Relaxed structures: TiSiGe

Films of TiSiGe with (100) faces were cut to different thicknesses. Each has the bulk's composition, and bare surfaces. Indices refer to the conventional cell of the ordered crystal (Fdd2). The in-plane lattice was held at the bulk's, and all atoms relaxed.

The (100) surface of TiSiGe (Fdd2), 3.7 Å film, relaxed in LDA (SIESTA):
9
Lattice="5.9658 -0.0029 0 -0.1858 5.9629 0 0 0 15.4414" pbc="T T F"
Ge 0.877 4.036 6.329
Ti 2.911 0.009 6.665
Si 4.457 1.959 6.837
Ti 0.146 0.151 7.721
Si 1.921 1.981 7.721
Ge 4.169 4.299 7.721
Si 1.821 4.515 8.604
Ti -0.08 2.91 8.777
Ge 4.008 1 9.113

The (100) surface of TiSiGe (Fdd2), 4.9 Å film, relaxed in LDA (SIESTA):
12
Lattice="5.9658 -0.0029 0 -0.1858 5.9629 0 0 0 16.6621" pbc="T T F"
Ge 1.345 4.117 6.693
Ge 4.328 4.117 6.691
Si 4.436 1.846 6.95
Si 1.453 1.846 6.951
Ti 2.797 5.958 7.727
Ti 5.778 5.957 7.726
Ti 2.889 2.977 8.936
Ti 5.871 2.976 8.936
Si 1.36 4.827 9.711
Si 4.343 4.827 9.712
Ge 1.438 1.136 9.97
Ge 4.421 1.136 9.971

The (100) surface of TiSiGe (Fdd2), 6.1 Å film, relaxed in LDA (SIESTA):
15
Lattice="5.9658 -0.0029 0 -0.1858 5.9629 0 0 0 17.8828" pbc="T T F"
Ge 0.925 3.887 6.385
Si 5.159 2.008 6.567
Ti 2.75 5.956 6.626
Ge 3.897 3.96 7.615
Si 1.797 1.895 7.669
Ti -0.176 5.903 7.815
Ge 3.953 0.999 8.941
Ti -0.034 3.042 8.941
Si 1.827 4.962 8.941
Ti 2.83 2.988 10.067
Si 4.729 4.834 10.214
Ge 0.949 1.037 10.267
Si 4.925 2.235 11.316
Ti 2.793 5.914 11.257
Ge 0.781 4.027 11.498
